Relaxed structures: Y2Sc3N5

Films of Y2Sc3N5 with (010) faces were cut to different thicknesses. Each has the bulk's composition, and bare surfaces. The in-plane lattice was held at the bulk's, and all atoms relaxed.

The (010) surface of Y2Sc3N5 (Immm), 4.6 Å film, relaxed in PBEsol (Quantum ESPRESSO):
20
Lattice="16.3864 0 0 0 3.2711 0 0 0 15.3239" pbc="T T F"
N 0 0 6.335
Y 1.732 1.636 6.267
Y 14.655 1.636 6.267
N 3.427 0 6.53
N 12.96 0 6.53
Sc 5.018 1.636 6.717
Sc 11.369 1.636 6.717
N 6.592 0 6.816
N 9.795 0 6.816
Sc 8.193 1.636 6.885
Sc 0 0 8.439
N 1.602 1.636 8.508
N 14.785 1.636 8.508
Sc 3.175 0 8.607
Sc 13.211 0 8.607
N 4.766 1.636 8.793
N 11.62 1.636 8.793
N 8.193 1.636 8.989
Y 6.462 0 9.057
Y 9.925 0 9.057
